Relaxed structures: Ga4Al3As7

The Al and Ga atoms of Ga4Al3As7 were arranged in different patterns on the sites that they share. All patterns used one cell of 14 atoms with 7 of these sites, and the atoms and the lattice relaxed.

Ga4Al3As7 (R3m), R3m order with 14% unlike pairs, relaxed in PBEsol (VASP):
{"group": "R3m", "cell": {"a": 4.01, "c": 68.713}, "sites": [["Al", "3a", 0, 0, 0.1429], ["Al", "3a", 0, 0, 0.4284], ["Al", "3a", 0, 0, 0.8572], ["As", "3a", 0, 0, 0.0356], ["As", "3a", 0, 0, 0.1787], ["As", "3a", 0, 0, 0.3214], ["As", "3a", 0, 0, 0.4642], ["As", "3a", 0, 0, 0.6073], ["As", "3a", 0, 0, 0.7499], ["As", "3a", 0, 0, 0.893], ["Ga", "3a", 0, 0, 0.2857], ["Ga", "3a", 0, 0, 0.5716], ["Ga", "3a", 0, 0, 0.7141], ["Ga", "3a", 0, 0, 0.9999]]}

Ga4Al3As7 (R3m), R3m order with 43% unlike pairs, relaxed in PBEsol (VASP):
{"group": "R3m", "cell": {"a": 4.011, "c": 68.721}, "sites": [["Al", "3a", 0, 0, 0.0001], ["Al", "3a", 0, 0, 0.1429], ["Al", "3a", 0, 0, 0.5715], ["As", "3a", 0, 0, 0.1071], ["As", "3a", 0, 0, 0.2499], ["As", "3a", 0, 0, 0.3928], ["As", "3a", 0, 0, 0.5357], ["As", "3a", 0, 0, 0.6786], ["As", "3a", 0, 0, 0.8213], ["As", "3a", 0, 0, 0.9643], ["Ga", "3a", 0, 0, 0.2857], ["Ga", "3a", 0, 0, 0.4285], ["Ga", "3a", 0, 0, 0.7143], ["Ga", "3a", 0, 0, 0.8571]]}

Ga4Al3As7 (R3m), R3m order with 29% unlike pairs, relaxed in PBEsol (VASP):
{"group": "R3m", "cell": {"a": 4.011, "c": 68.718}, "sites": [["Al", "3a", 0, 0, 0.4285], ["Al", "3a", 0, 0, 0.5715], ["Al", "3a", 0, 0, 0.8571], ["As", "3a", 0, 0, 0.107], ["As", "3a", 0, 0, 0.2501], ["As", "3a", 0, 0, 0.3927], ["As", "3a", 0, 0, 0.5357], ["As", "3a", 0, 0, 0.6785], ["As", "3a", 0, 0, 0.8213], ["As", "3a", 0, 0, 0.9643], ["Ga", "3a", 0, 0, 0], ["Ga", "3a", 0, 0, 0.1427], ["Ga", "3a", 0, 0, 0.2858], ["Ga", "3a", 0, 0, 0.7142]]}
